Orthorhombic LaY4Bi4Sb from first principles

This crystal was derived from La5As4Sb (Immm) by replacing As by Bi, then replacing 80% of the La by Y in an ordered pattern.

VASP relaxed the cell in r2SCAN, with PBE PAW potentials (Y_sv, Sb, La, Bi_d), a 450 eV cutoff, Gaussian smearing of 0.1 eV. A copy was also relaxed with PBEsol (VASP).

Computing times, on virtual CPUs of a shared Intel Xeon server
Method | k-points | One run
r2SCAN (VASP) | 7×7×7 | not given
r2SCAN (GPAW) | 7×7×7 | 91 min on 8 CPUs
PBEsol (VASP) | 7×7×7 | not given
HLE17 (VASP) | 7×7×7 | not given
One run is the wall time to compute the 10-atom cell from scratch, at fixed geometry with those k-points, plus any analysis of its bands, orbitals and charges, which differs between methods.

The density of states is a broadened average over interpolated bands, and can be 20% or more from the value at the Fermi level itself. The k-mesh alone can make changes of about 3% in the density of states, so its trend here is hardly resolved.

Property | Method and value
Formation energy (eV/atom) | r2SCAN gives −1.223, PBEsol gives −1.018
Volume per atom (Å³) | r2SCAN gives 32.30, PBEsol gives 30.97
Density of states within 0.4 eV of E_F (states/eV per atom) | r2SCAN gives 0.13, PBEsol gives 0.19

It has no band gap in r2SCAN, and the states at the Fermi level are mainly Y d and Bi p. HLE17 in the program VASP disagrees on the density of states within 0.4 eV of E_F, giving 0.54 states/eV per atom.

At 0 K, the machine-learned potential MACE-MPA-0 finds no imaginary vibration in a supercell of 40 atoms. Its r2SCAN energy of mixing from La5Bi4Sb and Y5Bi4Sb in the Immm structure is +11 meV/atom.

The crystal is orthorhombic (Immm). Its primitive cell in JSON:
{"lattice_angstrom": [[-4.503, 0.0, 0.0], [0.0, 6.3781, 0.0], [2.2515, -3.1891, -11.2474]], "species": ["Bi", "Bi", "Bi", "Bi", "Sb", "La", "Y", "Y", "Y", "Y"], "fractional": [[0.3951, 0.8951, 0.7901], [0.6049, 0.1049, 0.2099], [0.1983, 0.6983, 0.3966], [0.8017, 0.3017, 0.6034], [0.0, 0.5, 0.0], [0.0, 0.0, 0.0], [0.797, 0.797, 0.5939], [0.203, 0.203, 0.4061], [0.5985, 0.5985, 0.197], [0.4015, 0.4015, 0.803]]}